Crystal record: La6Mn23C (Fm-3m)

The starting structure is that of Mg23La6C (Fm-3m), with Mg replaced by Mn.

Method
VASP relaxed the atoms and the lattice in PBE, with PBE PAW potentials (C, Mn_pv, La), a 520 eV cutoff, Gaussian smearing of 0.1 eV and 4×4×4 k-points along the computed cell's own vectors. The spins are collinear and spin–orbit coupling is left out, so no moment has an orbital part. An atom's moment is the part within a sphere round it, so the atoms' moments needn't add up to the cell's. In a test, such moments on V to Ni lay typically 0.2 to 0.4 μB from measured ordered moments.

Computing times, on virtual CPUs of a shared Intel Xeon server
Method | k-points | Work | Runs | Total CPU time
PBE (VASP) | 4×4×4 | 1 cell of 30 atoms, relaxed | 4 | 12 h
A total includes any relaxation, mostly from another method's geometry, and further runs for band edges, spin states, other properties or references, whose cells and meshes can differ.

The PBE formation energy is against the pure elements, each relaxed by the same method, and has no fitted corrections. In a test on known compounds, such values lay typically 0.05 eV per atom from measured enthalpies, and over 0.18 in one case of ten.

Structure
The crystal is cubic, Fm-3m (No. 225), with a = 12.258 Å. These and the sites are of the conventional cell, and the computed one has 30 atoms.

Element | Site | Position | Spin moment in PBE (μB)
C | 4a | 0, 0, 0 | 0.12
Mn | 32f | 0.1814, 0.1814, 0.1814 | 0.92
Mn | 32f | 0.1212, 0.1212, 0.3788 | 2.82
Mn | 24d | 0, 1/4, 1/4 | 0.88
Mn | 4b | 0, 0, 1/2 | −2.82
La | 24e | 0, 0, 0.2041 | −0.01

Results
Net spin moment of the 30-atom cell: PBE gives 33.49 μB
Formation energy: PBE gives 0.287 eV/atom
Volume: PBE gives 15.35 Å³ per atom

In PBE the state given has antiparallel spins that don't cancel, and no gap or one of under 0.1 eV. Its spins started with sizes of 4 μB on Mn. The crystal was relaxed from a start with parallel spins. No other order was tried, so the true one is left open. The relaxation kept the symmetry of the atoms and their starting spins. Any distortions of under 0.02 Å were then averaged out.

As the formation energy is positive, the crystal is unstable against its elements in this method.